Relaxed structures: Ni2SeO

Hydrostatic pressure was applied to Ni2SeO. The atoms and the lattice relaxed at each pressure.

Ni2SeO (P4/mmm), spin-polarized, unstable to distortion according to a learned potential, relaxed in LAK (VASP) (doubtful):
{"group": "P4/mmm", "cell": {"a": 3.399, "c": 4.809}, "sites": [["Ni", "1a", 0, 0, 0], ["Ni", "1d", 0.5, 0.5, 0.5], ["O", "1c", 0.5, 0.5, 0], ["Se", "1b", 0, 0, 0.5]]}

Ni2SeO (P4/mmm), at 2.5 GPa, spin-polarized, relaxed in PBEsol (VASP):
{"group": "P4/mmm", "cell": {"a": 3.244, "c": 4.52}, "sites": [["Ni", "1a", 0, 0, 0], ["Ni", "1d", 0.5, 0.5, 0.5], ["O", "1c", 0.5, 0.5, 0], ["Se", "1b", 0, 0, 0.5]]}

Ni2SeO (P4/mmm), at 2.5 GPa, spin-polarized, relaxed in LAK (VASP) (doubtful):
{"group": "P4/mmm", "cell": {"a": 3.374, "c": 4.777}, "sites": [["Ni", "1a", 0, 0, 0], ["Ni", "1d", 0.5, 0.5, 0.5], ["O", "1c", 0.5, 0.5, 0], ["Se", "1b", 0, 0, 0.5]]}

Ni2SeO (P4/mmm), at 5 GPa, spin-polarized, relaxed in PBEsol (VASP):
{"group": "P4/mmm", "cell": {"a": 3.228, "c": 4.501}, "sites": [["Ni", "1a", 0, 0, 0], ["Ni", "1d", 0.5, 0.5, 0.5], ["O", "1c", 0.5, 0.5, 0], ["Se", "1b", 0, 0, 0.5]]}

Ni2SeO (P4/mmm), at 5 GPa, spin-polarized, relaxed in LAK (VASP) (doubtful):
{"group": "P4/mmm", "cell": {"a": 3.353, "c": 4.746}, "sites": [["Ni", "1a", 0, 0, 0], ["Ni", "1d", 0.5, 0.5, 0.5], ["O", "1c", 0.5, 0.5, 0], ["Se", "1b", 0, 0, 0.5]]}

Ni2SeO (P4/mmm), at 7.5 GPa, spin-polarized, relaxed in PBEsol (VASP):
{"group": "P4/mmm", "cell": {"a": 3.213, "c": 4.483}, "sites": [["Ni", "1a", 0, 0, 0], ["Ni", "1d", 0.5, 0.5, 0.5], ["O", "1c", 0.5, 0.5, 0], ["Se", "1b", 0, 0, 0.5]]}

Ni2SeO (P4/mmm), at 7.5 GPa, spin-polarized, relaxed in LAK (VASP) (doubtful):
{"group": "P4/mmm", "cell": {"a": 3.333, "c": 4.716}, "sites": [["Ni", "1a", 0, 0, 0], ["Ni", "1d", 0.5, 0.5, 0.5], ["O", "1c", 0.5, 0.5, 0], ["Se", "1b", 0, 0, 0.5]]}
